Computed properties of CsCdYF6 (P312)

CsCdYF6 was built from RbHgBiF6 (P312) by replacing Hg by Cd, then replacing Bi by Y, then replacing Rb by Cs.

We optimised the atoms and lattice with plane-wave r2SCAN in our DFT code, keeping the symmetry. For comparison we relaxed it with the hybrid HSE06 (our DFT code), PBEsol (our DFT code) and the machine-learned potential PET-MAD-S 1.6.

Computing times, on virtual CPUs of a shared Intel Xeon server
Method | k-points | One run
r2SCAN (our DFT code) | 5×5×4 | 2 min on 1 CPU
PBEsol (our DFT code) | 5×5×4 | 95 s on 1 CPU
r2SCAN+D3(BJ)-ATM+SOC (our DFT code) | 5×5×4 | 2.9 min on 1 CPU
DSH (VASP) | 3×3×2 | not given
HSE06 (our DFT code) | 3×3×3 | 2.4 min on 1 CPU
PET-MAD-S 1.6 | n/a | under 1 s on 1 CPU
One run is the wall time to compute the 9-atom cell from scratch, at fixed geometry with those k-points, plus any analysis of its bands, orbitals and charges, which differs between methods. One run of DSH (VASP) leaves out the run for its permittivity. Semilocal runs correct the energies, forces and stresses of HSE06 (our DFT code) for a coarse k-mesh, and a single run's time leaves them out.

The HSE06 k-mesh is coarse, which can put its gap about 0.05 eV off.

The crystal is trigonal, P312 (No. 149), with a = 6.035 Å, c = 6.236 Å. Its sites are F 6l (0.0073, 0.6150, 0.310); Cs 1a (0, 0, 0); Cd 1f (2/3, 1/3, 1/2); Y 1d (1/3, 2/3, 1/2). Cs has 6 F at 3.04 Å; Y has 6 F at 2.18 Å; Cd has 6 F at 2.24 Å.

Band gap (eV): r2SCAN gives 5.91, HSE06 gives 7.21, PBEsol gives 5.16
Formation energy (eV/atom): r2SCAN gives −3.421, HSE06 gives −3.324, PBEsol gives −3.155, PET-MAD-S 1.6 gives −3.447
Volume per atom (Å³): r2SCAN gives 21.86, HSE06 gives 22.32, PBEsol gives 21.56, PET-MAD-S 1.6 gives 21.70
Mean static permittivity: r2SCAN gives 5.7, PBEsol gives 6.2
Bulk modulus (GPa): HSE06 gives 23, PBEsol gives 24, PET-MAD-S 1.6 gives 27
Harmonic-mean electron mass (m_e): r2SCAN gives 0.640, HSE06 gives 0.627, PBEsol gives 0.647
Mean electronic permittivity: r2SCAN gives 1.98, PBEsol gives 2.09
Shear modulus (GPa): HSE06 gives 9, PBEsol gives 9, PET-MAD-S 1.6 gives 9

In r2SCAN the gap is direct; the valence edge is mainly F p. The hybrid DSH in the program VASP disagrees on the band gap, giving 11.42 eV.

At 0 K, r2SCAN finds no imaginary vibration at the zone centre.